Relaxed structures: Fe2CuNi

Films of Fe2CuNi with (110) faces were cut to different thicknesses. Each has the bulk's composition, and bare surfaces. The in-plane lattice was held at the bulk's, and all atoms relaxed.

Fe2CuNi (P4/mmm), spin-polarized, relaxed in PBE (GPAW):
{"group": "P4/mmm", "cell": {"a": 2.531, "c": 7.325}, "sites": [["Cu", "1d", 0.5, 0.5, 0.5], ["Fe", "2g", 0, 0, 0.2423], ["Ni", "1c", 0.5, 0.5, 0]]}

The (110) surface of Fe2CuNi (P4/mmm), 3.6 Å film, spin-polarized, relaxed in PBE (GPAW):
8
Lattice="7.325 0 0 0 3.5794 0 0 0 14.7835" pbc="T T F"
Cu 3.663 0 6.533
Ni 0 0 6.571
Fe 1.736 1.79 6.556
Fe 5.589 1.79 6.556
Fe 1.736 0 8.228
Fe 5.589 0 8.228
Ni 0 1.79 8.213
Cu 3.663 1.79 8.251

The (110) surface of Fe2CuNi (P4/mmm), 5.4 Å film, spin-polarized, relaxed in PBE (GPAW):
12
Lattice="7.325 0 0 0 3.5794 0 0 0 16.567" pbc="T T F"
Cu 3.663 0 6.515
Fe 1.702 1.79 6.524
Fe 5.623 1.79 6.524
Ni 0 0 6.593
Fe 1.799 0 8.284
Fe 5.526 0 8.284
Ni 0 1.79 8.284
Cu 3.663 1.79 8.284
Ni 0 0 9.974
Fe 1.702 1.79 10.043
Fe 5.623 1.79 10.043
Cu 3.663 0 10.053

The (110) surface of Fe2CuNi (P4/mmm), 7.1 Å film, spin-polarized, relaxed in PBE (GPAW):
16
Lattice="7.325 0 0 0 3.5794 0 0 0 18.3506" pbc="T T F"
Cu 3.663 0 6.498
Fe 1.691 1.79 6.537
Fe 5.634 1.79 6.537
Ni 0 0 6.611
Fe 1.806 0 8.259
Fe 5.519 0 8.259
Ni 0 1.79 8.313
Cu 3.663 1.79 8.265
Ni 0 0 10.038
Cu 3.663 0 10.086
Fe 1.806 1.79 10.091
Fe 5.519 1.79 10.091
Ni 0 1.79 11.74
Fe 1.691 0 11.813
Fe 5.634 0 11.813
Cu 3.663 1.79 11.853
